Relaxed structures: NaScO2

One point defect at a time was put into NaScO2: O vacancy; Na vacancy; Sc vacancy. The perfect cell has 28 atoms. Its lattice was held, and the atoms relaxed.

A neutral O vacancy in NaScO2 (R-3m), 28-atom cell, relaxed in PBE (GPAW):
{"group": "R3", "cell": {"a": 8.406, "c": 16.415}, "sites": [["Na", "3a", 0, 0, 0.0706], ["Na", "9b", 0.0474, 0.2383, 0.7383], ["Na", "9b", 0.1421, 0.7121, 0.0719], ["O", "3a", 0, 0, 0.3056], ["O", "9b", 0.0473, 0.2367, 0.5043], ["O", "9b", 0.0473, 0.2352, 0.9708], ["O", "9b", 0.1424, 0.7123, 0.837], ["O", "9b", 0.1441, 0.7173, 0.3056], ["Sc", "3a", 0, 0, 0.572], ["Sc", "9b", 0.0454, 0.2372, 0.2374], ["Sc", "9b", 0.1378, 0.7154, 0.573]]}

A neutral Na vacancy in NaScO2 (R-3m), 28-atom cell, relaxed in PBE (GPAW):
{"group": "R-3", "cell": {"a": 8.406, "c": 16.415}, "sites": [["Na", "18f", 0.0532, 0.2469, 0.167], ["O", "6c", 0, 0, 0.2678], ["O", "18f", 0.0471, 0.237, 0.9321], ["O", "18f", 0.0493, 0.2454, 0.3987], ["Sc", "3a", 0, 0, 0], ["Sc", "18f", 0.0479, 0.2362, 0.6637]]}

A neutral Sc vacancy in NaScO2 (R-3m), 28-atom cell, spin-polarized, relaxed in PBE (GPAW):
{"group": "R-3", "cell": {"a": 8.406, "c": 16.415}, "sites": [["Na", "3b", 0, 0, 0.5], ["Na", "18f", 0.053, 0.2308, 0.1607], ["O", "6c", 0, 0, 0.265], ["O", "18f", 0.045, 0.2369, 0.4012], ["O", "18f", 0.0544, 0.2659, 0.9275], ["Sc", "18f", 0.0482, 0.2409, 0.6666]]}
